Sr4Si3Ge (Cm)

Sr4Si3Ge was built from SrGe (Cmcm) by replacing 75% of the Ge by Si in an ordered pattern.

Method
Structure relaxed by r2SCAN in our DFT code. Relaxed separately: the hybrid HSE06 (our DFT code), PBEsol (our DFT code) and the machine-learned potential MACE-MPA-0.

Computing times, on virtual CPUs of a shared AMD EPYC server
Method | k-points | One run
r2SCAN (our DFT code) | 7×7×7 | 2.5 min on 1 CPU
r2SCAN (VASP) | 7×7×7 | not given
PBEsol (our DFT code) | 7×7×7 | 95 s on 1 CPU
OFR2 (VASP) | 7×7×7 | not given
HSE06 (our DFT code) | 6×6×6 | 2.2 min on 6 CPUs
MACE-MPA-0 | n/a | under 1 s on 1 CPU
One run is the wall time to compute the 8-atom cell from scratch, at fixed geometry with those k-points, plus any analysis of its bands, orbitals and charges, which differs between methods.

HSE06 tends to make a metal's bands too wide and its moments too large, so a GGA is often nearer to measurement. The density of states is a broadened average over interpolated bands, and can be 20% or more from the value at the Fermi level itself.

Structure
The crystal is monoclinic (Cm). Its primitive cell in JSON:
{"lattice_angstrom": [[2.414, -5.6618, 0.0], [4.8286, 0.0002, 4.0882], [-4.8286, -0.0002, 4.0882]], "species": ["Si", "Si", "Si", "Ge", "Sr", "Sr", "Sr", "Sr"], "fractional": [[0.1308, 0.3463, 0.9116], [0.1308, 0.8384, 0.4037], [0.8747, 0.6566, 0.0934], [0.8641, 0.1586, 0.5914], [0.724, 0.1945, 0.0565], [0.724, 0.6935, 0.5555], [0.2775, 0.8069, 0.9431], [0.2741, 0.3052, 0.4448]]}

Properties
Property | Method and value
Formation energy (eV/atom) | r2SCAN gives −0.592, HSE06 gives −0.521, PBEsol gives −0.553, MACE-MPA-0 gives −0.512
Volume per atom (Å³) | r2SCAN gives 27.94, HSE06 gives 27.87, PBEsol gives 27.01, MACE-MPA-0 gives 27.83
Bulk modulus (GPa) | PBEsol gives 46, MACE-MPA-0 gives 45
Density of states within 0.4 eV of E_F (states/eV per atom) | r2SCAN gives 0.36, HSE06 gives 0.29, PBEsol gives 0.42
Shear modulus (GPa) | PBEsol gives 32, MACE-MPA-0 gives 29
Debye temperature from elasticity (K) | PBEsol gives 314, MACE-MPA-0 gives 299

It has no band gap in r2SCAN. It has none in HSE06 either.

Stability
At 0 K, PBEsol finds no imaginary vibration at the zone centre.